Relaxed structures: Na2Au

Films of Na2Au with (100) faces were cut to different thicknesses. Each has the bulk's composition, and bare surfaces. The in-plane lattice was held at the bulk's, and all atoms relaxed.

The (100) surface of Na2Au (I4/mcm), 7.4 Å film, relaxed in PBE:
12
Lattice="7.376 0 0 0 5.684 0 0 0 19.2306" pbc="T T F"
Na 5.788 0 6.429
Na 1.588 2.842 6.429
Au 3.688 1.421 7.953
Au 3.688 4.263 7.953
Na 1.192 0 8.863
Na 6.184 2.842 8.863
Na 4.88 0 10.367
Na 2.496 2.842 10.367
Au 0 1.421 11.278
Au 0 4.263 11.278
Na 2.1 0 12.802
Na 5.276 2.842 12.802

The (100) surface of Na2Au (I4/mcm), 11.1 Å film, relaxed in PBE:
18
Lattice="7.376 0 0 0 5.684 0 0 0 22.9187" pbc="T T F"
Na 5.775 0 6.406
Na 1.601 2.842 6.406
Au 3.688 1.421 7.946
Au 3.688 4.263 7.946
Na 1.185 0 8.922
Na 6.191 2.842 8.922
Na 4.984 0 10.249
Na 2.392 2.842 10.249
Au 0 1.421 11.459
Au 0 4.263 11.459
Na 2.392 0 12.669
Na 4.984 2.842 12.669
Na 6.191 0 13.997
Na 1.185 2.842 13.997
Au 3.688 1.421 14.973
Au 3.688 4.263 14.973
Na 1.601 0 16.513
Na 5.775 2.842 16.513

The (100) surface of Na2Au (I4/mcm), 14.8 Å film, relaxed in PBE:
24
Lattice="7.376 0 0 0 5.684 0 0 0 26.6067" pbc="T T F"
Na 5.755 0 6.351
Na 1.621 2.842 6.351
Au 3.688 1.421 7.922
Au 3.688 4.263 7.922
Na 1.193 0 8.913
Na 6.183 2.842 8.913
Na 4.971 0 10.234
Na 2.405 2.842 10.234
Au 0 1.421 11.448
Au 0 4.263 11.448
Na 2.411 0 12.724
Na 4.965 2.842 12.724
Na 6.099 0 13.882
Na 1.277 2.842 13.882
Au 3.688 1.421 15.159
Au 3.688 4.263 15.159
Na 1.283 0 16.373
Na 6.093 2.842 16.373
Na 4.881 0 17.693
Na 2.495 2.842 17.693
Au 0 1.421 18.685
Au 0 4.263 18.685
Na 2.067 0 20.255
Na 5.309 2.842 20.255
